KVW2O9 (Cmmm)

The starting structure is that of RbW3O9 (Cccm), with the W on one of its sites replaced by V, and Rb replaced by K.

Method
VASP relaxed the atoms and the lattice in PBE+U, with PBE PAW potentials (O, K_sv, V_pv, W_sv), a 520 eV cutoff, Gaussian smearing of 0.05 eV, U = 3.25 eV on V d, U = 6.2 eV on W d and 4×4×3 k-points along the computed cell's own vectors. r2SCAN was run once at that geometry, with no U, from the same starting spins. The spins are collinear and spin–orbit coupling is left out, so no moment has an orbital part. An atom's moment is the part within a sphere round it, so the atoms' moments needn't add up to the cell's.

Computing times, on virtual CPUs of a shared Intel Xeon server
Method | k-points | Work | Runs | Total CPU time
PBE+U (VASP) | 4×4×3 | 1 cell of 26 atoms, relaxed | 3 | 98 min
r2SCAN (VASP) | 4×4×3 | 1 cell of 26 atoms, fixed geometry | 1 | 91 min
A total includes any relaxation, mostly from another method's geometry, and further runs for band edges, spin states, other properties or references, whose cells and meshes can differ.

A machine-learned potential finds that the relaxed structure, once disturbed, distorts and gains about 39 meV per atom or more. The PBE+U formation energy is against the pure elements, each relaxed by the same method but with no U on V or W. It includes the fitted corrections of Wang et al. (2021) that the Materials Project uses: −0.687 eV for each O, −1.700 eV for each V and −4.438 eV for each W. In a test on known compounds, such values lay typically 0.05 eV per atom from measured enthalpies, and over 0.18 in one case of ten. It doesn't show whether the crystal is stable against other compounds.

Results
Property | Method and value
Net spin moment of the 26-atom cell | PBE+U gives 0.00 μB, r2SCAN gives 0.00 μB
Formation energy | PBE+U gives −2.244 eV/atom
Volume | PBE+U gives 13.98 Å³ per atom

In PBE+U the state given has no atom with a moment of 0.1 μB or more, and a gap at the computed k-points. Its spins started with sizes of 3 μB on V and 0.6 μB on W. The crystal was first relaxed from a start with parallel spins, and one other pattern of signs was then tried at that geometry. That ended with much the same moments as the first. An order that wasn't tried may lie lower. The relaxation kept the symmetry of the atoms and their starting spins. Any distortions of under 0.02 Å were then averaged out. The crystal started in the space group Cccm and ended in Cmmm.

Structure
The crystal is orthorhombic (Cmmm). Its 26-atom cell in JSON:
{"lattice_angstrom": [[3.7359, -6.3478, 0.0], [3.7359, 6.3478, 0.0], [0.0, 0.0, 7.6632]], "species": ["O", "O", "O", "O", "O", "O", "O", "O", "O", "O", "O", "O", "O", "O", "O", "O", "O", "O", "K", "K", "V", "V", "W", "W", "W", "W"], "fractional": [[0.0, 0.5, 0.75], [0.0, 0.0, 0.25], [0.5, 0.0, 0.25], [0.5, 0.0, 0.75], [0.0, 0.0, 0.75], [0.0, 0.5, 0.25], [0.2857, 0.0752, 0.0], [0.7047, 0.2953, 0.5], [0.9248, 0.7143, 0.5], [0.7143, 0.9248, 0.0], [0.7047, 0.2953, 0.0], [0.2953, 0.7047, 0.5], [0.2857, 0.0752, 0.5], [0.0752, 0.2857, 0.5], [0.7143, 0.9248, 0.5], [0.2953, 0.7047, 0.0], [0.9248, 0.7143, 0.0], [0.0752, 0.2857, 0.0], [0.5, 0.5, 0.75], [0.5, 0.5, 0.25], [0.0, 0.0, 0.5], [0.0, 0.0, 0.0], [0.5, 0.0, 0.5], [0.0, 0.5, 0.0], [0.5, 0.0, 0.0], [0.0, 0.5, 0.5]]}

Spin moments in μB, in the same order of atoms:
PBE+U: 0.00 0.00 0.00 0.00 0.00 0.00 0.00 0.00 0.00 0.00 0.00 0.00 0.00 0.00 0.00 0.00 0.00 0.00 0.00 0.00 0.00 0.00 0.00 0.00 0.00 0.00
r2SCAN: 0.00 0.00 0.00 0.00 0.00 0.00 0.00 0.00 0.00 0.00 0.00 0.00 0.00 0.00 0.00 0.00 0.00 0.00 0.00 0.00 0.00 0.00 0.00 0.00 0.00 0.00